Relaxed structures: HfZr3O8

One point defect at a time was put into HfZr3O8: Hf interstitial; Li interstitial. The perfect cell has 24 atoms. Its lattice was held, and the atoms relaxed.

A neutral Hf interstitial in HfZr3O8 (I-42m), 24-atom cell, relaxed in r2SCAN (VASP):
25
Lattice="-2.5405 2.5405 -5.2139 2.5405 -2.5405 -5.2139 -5.081 -5.081 0" pbc="T T T"
O -3.811 -3.81 -9.068
O -1.27 -1.271 -9.129
Zr -5.081 -2.54 -7.709
Zr 0 -2.54 -7.609
O -3.761 -6.301 -6.558
O -1.32 -3.86 -6.558
O -3.805 -3.817 -6.55
O -3.792 -1.252 -6.528
O -1.28 -1.26 -6.48
O -1.289 1.252 -6.528
Zr -2.521 -7.465 -5.215
Zr -4.925 -5.062 -5.215
Zr -0.156 -5.1 -5.215
Zr -2.56 -2.697 -5.215
Hf -2.54 0 -5.201
O -3.793 -6.333 -3.894
O -6.346 -3.806 -3.933
O -3.81 -3.811 -3.854
O -1.288 -3.829 -3.894
O -3.816 -1.275 -3.933
O -1.271 -1.27 -3.915
Hf 0 -2.54 -2.828
Hf -5.081 -2.54 -2.714
O -3.817 -3.805 -1.336
O -1.26 -1.28 -1.266

A neutral Hf interstitial in HfZr3O8 (I-42m), 24-atom cell, relaxed in PBEsol (VASP):
25
Lattice="-2.5301 2.5301 -5.165 2.5301 -2.5301 -5.165 -5.0602 -5.0602 0" pbc="T T T"
O -1.262 -1.268 -9.059
O -3.798 -3.792 -8.992
Zr -5.06 -2.53 -7.631
Zr 0 -2.53 -7.53
O -3.747 -6.278 -6.488
O -3.78 -3.81 -6.501
O -1.313 -3.843 -6.488
O -3.779 -1.249 -6.451
O -1.281 1.249 -6.451
O -1.284 -1.247 -6.431
Zr -2.511 -7.43 -5.166
Zr -0.16 -5.079 -5.166
Zr -4.9 -5.041 -5.166
Zr -2.549 -2.69 -5.166
Hf -2.53 0 -5.155
O -3.792 -1.262 -3.888
O -1.268 -1.262 -3.894
O -1.268 1.262 -3.888
O -3.771 -6.301 -3.847
O -3.792 -3.798 -3.827
O -1.29 -3.82 -3.847
Hf 0 -2.53 -2.804
Hf -5.06 -2.53 -2.691
O -3.81 -3.78 -1.336
O -1.247 -1.284 -1.266

A neutral Li interstitial in HfZr3O8 (I-42m), 24-atom cell, spin-polarized, relaxed in r2SCAN (VASP):
25
Lattice="-2.5405 2.5405 -5.2139 2.5405 -2.5405 -5.2139 -5.081 -5.081 0" pbc="T T T"
O -3.87 -3.902 -8.814
O -1.414 -1.179 -8.814
Li -0.102 0 -7.944
Hf -2.507 -4.944 -7.687
Hf -2.777 -0.137 -7.687
O 1.12 -1.214 -6.96
O -1.323 1.214 -6.96
O -1.342 -3.72 -6.58
O -3.942 -1.361 -6.58
O -3.819 -3.88 -6.233
O -1.465 -1.201 -6.233
Zr -2.642 -2.54 -5.171
Zr -0.102 0 -5.189
Zr -0.102 -5.081 -5.129
O -3.691 -6.223 -4.341
O -1.593 1.142 -4.341
O -1.405 -3.869 -4.031
O -3.879 -1.212 -4.031
O -4.139 -3.804 -3.684
O -1.146 -1.277 -3.684
Zr -2.723 -4.926 -2.673
Zr -2.561 -0.155 -2.673
O -3.918 -3.766 -1.082
O -1.366 -1.315 -1.082
Zr -0.102 0 -0.137

A neutral Li interstitial in HfZr3O8 (I-42m), 24-atom cell, spin-polarized, relaxed in PBEsol (VASP):
25
Lattice="-2.5301 2.5301 -5.165 2.5301 -2.5301 -5.165 -5.0602 -5.0602 0" pbc="T T T"
O -3.859 -3.881 -8.761
O -1.403 -1.179 -8.761
Li -0.101 0 -7.855
Hf -2.487 -4.928 -7.625
Hf -2.776 -0.132 -7.625
O 1.124 -1.209 -6.872
O -1.326 1.209 -6.872
O -1.339 -3.713 -6.49
O -3.923 -1.348 -6.49
O -3.821 -3.843 -6.208
O -1.442 -1.217 -6.208
Zr -0.101 -5.06 -5.085
Zr -2.631 -2.53 -5.12
Zr -0.101 0 -5.144
O -3.694 -6.205 -4.274
O -1.569 1.145 -4.274
O -1.391 -3.846 -3.974
O -3.872 -1.215 -3.974
O -4.091 -3.785 -3.674
O -1.172 -1.275 -3.674
Zr -2.702 -4.915 -2.636
Zr -2.561 -0.145 -2.636
O -3.901 -3.759 -1.089
O -1.361 -1.301 -1.089
Zr -0.101 0 -0.131
